Crystal record: Hf2GeSn (P3m1)

Hf2GeSn was derived from Si2GeSn (P3m1; itself made from Si by substitution) by replacing Si by Pb, then replacing Pb by Hf.

Method
PBE: plane-wave DFT (VASP), gave the structure

Computing times, on virtual CPUs of a shared server
Method | k-points | One run
PBE (VASP) | 11×11×4 | 1.8 min on 1 CPU
revTPSS (VASP) | 11×11×4 | 4.4 min on 1 CPU
One run is the wall time to compute the 4-atom cell from scratch, at fixed geometry with those k-points, plus any analysis of its bands, orbitals and charges, which differs between methods.

The cell's proportions changed by 48% as it relaxed. A machine-learned potential finds that this structure, once disturbed, distorts and gains at least 347 meV per atom. The density of states is a broadened average over interpolated bands, and can be 20% or more from the value at the Fermi level itself. The Fermi velocity is from interpolated bands, which at times puts it 10 to 20% too low.

Structure
The crystal is trigonal (P3m1). Its primitive cell in extended XYZ format, in Å:
4
Lattice="3.2479 0 0 -1.6239 -2.8128 0 0 0 -10.4875" pbc="T T T"
Hf 0 -1.875 -3.994
Hf 1.624 -0.938 -6.365
Ge 0 -1.875 -1.249
Sn 1.624 -0.938 -9.367

Properties
Property | PBE
Formation energy (eV/atom) | 0.288
Volume per atom (Å³) | 23.95
Density of states at E_F (states/eV per atom) | 0.83
Mean Fermi velocity (10⁵ m/s) | 4.9

It has no band gap in PBE, and the states at the Fermi level are mainly Hf d. The machine-learned potential MACE-MPA-0 has no result, as it relaxes the parent to another structure.

Stability
In PBE it is unstable against its elements.